Relaxed structures: PbTiO3

In PbTiO3, every Ti atom was replaced by Zr or Hf. Each began in the structure of PbTiO3, and the atoms and the lattice relaxed within its symmetry.

PbZrO3 (I4/m), relaxed in r2SCAN (VASP):
{"group": "I4/m", "cell": {"a": 13.183, "c": 3.981}, "sites": [["O", "8h", 0.024, 0.6023, 0.5], ["O", "8h", 0.0565, 0.237, 0], ["O", "8h", 0.1676, 0.7129, 0], ["Pb", "8h", 0.149, 0.1765, 0.5], ["Zr", "8h", 0.0324, 0.6468, 0]]}

PbHfO3 (I4/m), relaxed in r2SCAN (VASP):
{"group": "I4/m", "cell": {"a": 13.073, "c": 3.943}, "sites": [["Hf", "8h", 0.0333, 0.6452, 0], ["O", "8h", 0.024, 0.6017, 0.5], ["O", "8h", 0.0547, 0.2378, 0], ["O", "8h", 0.1671, 0.7118, 0], ["Pb", "8h", 0.1474, 0.1754, 0.5]]}

PbZrO3 (I4/m), held on the lattice of PbTiO3, relaxed in r2SCAN (VASP):
{"group": "I4/m", "cell": {"a": 12.472, "c": 3.79}, "sites": [["O", "8h", 0.0289, 0.6037, 0.5], ["O", "8h", 0.0463, 0.2016, 0], ["O", "8h", 0.1722, 0.6971, 0], ["Pb", "8h", 0.153, 0.8463, 0.5], ["Zr", "8h", 0.0184, 0.6576, 0]]}
